Relaxed structures: Gd2O3

Films of Gd2O3 with (0001) faces were cut to different thicknesses. Each has the bulk's composition, and bare surfaces. The in-plane lattice was held at the bulk's, and all atoms relaxed.

The (0001) surface of Gd2O3 (P-3m1), 6.0 Å film, spin-polarized, relaxed in PBE (VASP):
5
Lattice="3.7435 0 0 -1.8718 3.242 0 0 0 17.2276" pbc="T T F"
O 0 2.161 6.478
Gd 1.872 1.081 7.125
O 0 0 8.614
Gd 0 2.161 10.103
O 1.872 1.081 10.75

The (0001) surface of Gd2O3 (P-3m1), 11.9 Å film, spin-polarized, relaxed in PBE (VASP):
10
Lattice="3.7435 0 0 -1.8718 3.242 0 0 0 23.188" pbc="T T F"
O 0 2.161 6.475
Gd 1.872 1.081 7.12
O 0 0 8.617
Gd 0 2.161 10.094
O 1.872 1.081 10.728
O 0 2.161 12.46
Gd 1.872 1.081 13.094
O 0 0 14.571
Gd 0 2.161 16.068
O 1.872 1.081 16.713

The (0001) surface of Gd2O3 (P-3m1), 17.9 Å film, spin-polarized, relaxed in PBE (VASP):
15
Lattice="3.7435 0 0 -1.8718 3.242 0 0 0 29.1484" pbc="T T F"
O 0 2.161 6.47
Gd 1.872 1.081 7.115
O 0 0 8.612
Gd 0 2.161 10.09
O 1.872 1.081 10.723
O 0 2.161 12.456
Gd 1.872 1.081 13.089
O 0 0 14.574
Gd 0 2.161 16.059
O 1.872 1.081 16.692
O 0 2.161 18.425
Gd 1.872 1.081 19.059
O 0 0 20.537
Gd 0 2.161 22.033
O 1.872 1.081 22.679
